Crystal record: K2Co4Zn2O7 (P42/mnm)

The starting structure is that of K2Zn6O7 (P42nm), with the Zn on one of its sites replaced by Co.

VASP relaxed the atoms and the lattice in PBE+U, with PBE PAW potentials (O, K_sv, Co, Zn), a 520 eV cutoff, Gaussian smearing of 0.05 eV, U = 3.32 eV on Co d and 2×2×7 k-points along the computed cell's own vectors. r2SCAN was run once at that geometry, with no U, from the same starting spins. The spins are collinear and spin–orbit coupling is left out, so no moment has an orbital part. An atom's moment is the part within a sphere round it, so the atoms' moments needn't add up to the cell's. In a test, such moments on V to Ni lay typically 0.2 to 0.4 μB from measured ordered moments. In a test, a search of spin orders like the one below ended with antiparallel spins for three in four known antiferromagnets, and with parallel ones for seven in eight ferromagnets.

Computing times, on virtual CPUs of a shared Intel Xeon server
Method | k-points | Work | Runs | Total CPU time
PBE+U (VASP) | 2×2×7 | 1 cell of 30 atoms, relaxed | 8 | 8.5 h
r2SCAN (VASP) | 2×2×7 | 1 cell of 30 atoms, fixed geometry | 1 | 2.8 h
A total includes any relaxation, mostly from another method's geometry, and further runs for band edges, spin states, other properties or references, whose cells and meshes can differ.

The PBE+U formation energy is against the pure elements, each relaxed by the same method but with no U on Co. It includes the fitted corrections of Wang et al. (2021) that the Materials Project uses: −0.687 eV for each O and −1.638 eV for each Co. In a test on known compounds, such values lay typically 0.05 eV per atom from measured enthalpies, and over 0.18 in one case of ten. It doesn't show whether the crystal is stable against other compounds.

The crystal is tetragonal (P42/mnm). Its 30-atom cell in fractional coordinates:
a, b, c = 10.937, 10.937, 3.387 Å; α, β, γ = 90°, 90°, 90°
O 0.999 0.3143 0.5009
O 0.1857 0.499 0.0009
O 0.3143 0.999 0.5009
O 0.8143 0.501 0.0009
O 0.6933 0.3067 0.5009
O 0.5 0.5 0.0009
O 0.1933 0.1933 0.0009
O 0.3067 0.6933 0.5009
O 0.8067 0.8067 0.0009
O 0.001 0.6857 0.5009
O 0.501 0.8143 0.0009
O 0 0 0.5009
O 0.6857 0.001 0.5009
O 0.499 0.1857 0.0009
K 0.36 0.36 0.5009
K 0.86 0.14 0.0009
K 0.64 0.64 0.5009
K 0.14 0.86 0.0009
Co 0.589 0.1512 0.5009
Co 0.089 0.3488 0.0009
Co 0.1512 0.589 0.5009
Co 0.911 0.6512 0.0009
Co 0.3488 0.089 0.0009
Co 0.411 0.8488 0.5009
Co 0.6512 0.911 0.0009
Co 0.8488 0.411 0.5009
Zn 0.8776 0.8776 0.5009
Zn 0.6224 0.3776 0.0009
Zn 0.1224 0.1224 0.5009
Zn 0.3776 0.6224 0.0009

Spin moments in μB, in the same order of atoms:
PBE+U: 0.04 −0.04 −0.04 −0.04 0.00 0.00 0.00 0.00 0.00 0.04 0.04 0.00 −0.04 0.04 0.00 0.00 0.00 0.00 2.63 2.63 −2.63 2.63 −2.63 2.63 −2.63 −2.63 0.00 0.00 0.00 0.00
r2SCAN: 0.06 −0.06 −0.06 −0.06 0.00 0.00 0.00 0.00 0.00 0.06 0.06 0.00 −0.06 0.06 0.00 0.00 0.00 0.00 2.55 2.55 −2.55 2.55 −2.55 2.55 −2.55 −2.55 0.00 0.00 0.00 0.00

Property | Method and value
Net spin moment of the 30-atom cell | PBE+U gives 0.00 μB, r2SCAN gives 0.00 μB
Formation energy | PBE+U gives −1.459 eV/atom
Volume | PBE+U gives 13.50 Å³ per atom

In PBE+U the state given has antiparallel spins that cancel, and a gap at the computed k-points. Its spins started with sizes of 4 μB on Co. The crystal was first relaxed from a start with parallel spins, and two other patterns of signs were then tried at that geometry. The lower lay 39 meV per atom of Co below the first state, so it was relaxed in its turn and is the one given. The first had parallel spins, with a net moment of 24.00 μB for this cell. An order that wasn't tried may lie lower. The relaxation kept the symmetry of the atoms and their starting spins. Any distortions of under 0.02 Å were then averaged out. The crystal started in the space group P42nm and ended in P42/mnm. That change may belong to this one state at 0 K, and need not be seen in a sample.